Relaxed structures: Mo3InSe3

Biaxial strain was applied to Mo3InSe3 in the (0001) plane. Positive strain is tensile. Indices refer to the conventional cell of the ordered crystal (P63/m). The atoms and the rest of the lattice relaxed, so that the only stress is the imposed one.

Mo3InSe3 (P63/m), -1% biaxial strain in the (0001) plane, relaxed in PBEsol (GPAW):
{"group": "P6_3/m", "cell": {"a": 8.657, "c": 4.489}, "sites": [["In", "2c", "1/3", "2/3", 0.25], ["Mo", "6h", 0.037, 0.192, 0.25], ["Se", "6h", 0.0751, 0.3774, 0.75]]}

Mo3InSe3 (P63/m), -2% biaxial strain in the (0001) plane, relaxed in PBEsol (GPAW):
{"group": "P6_3/m", "cell": {"a": 8.57, "c": 4.5}, "sites": [["In", "2c", "1/3", "2/3", 0.25], ["Mo", "6h", 0.0385, 0.1943, 0.25], ["Se", "6h", 0.0777, 0.3812, 0.75]]}

Mo3InSe3 (P63/m), -3% biaxial strain in the (0001) plane, relaxed in PBEsol (GPAW):
{"group": "P6_3/m", "cell": {"a": 8.482, "c": 4.513}, "sites": [["In", "2c", "1/3", "2/3", 0.25], ["Mo", "6h", 0.04, 0.1967, 0.25], ["Se", "6h", 0.0802, 0.385, 0.75]]}

Mo3InSe3 (P63/m), -3% biaxial strain in the (0001) plane, other dimensions held, relaxed in PBEsol (GPAW):
{"group": "P6_3/m", "cell": {"a": 8.482, "c": 4.478}, "sites": [["In", "2c", "1/3", "2/3", 0.25], ["Mo", "6h", 0.0393, 0.1966, 0.25], ["Se", "6h", 0.0791, 0.3852, 0.75]]}
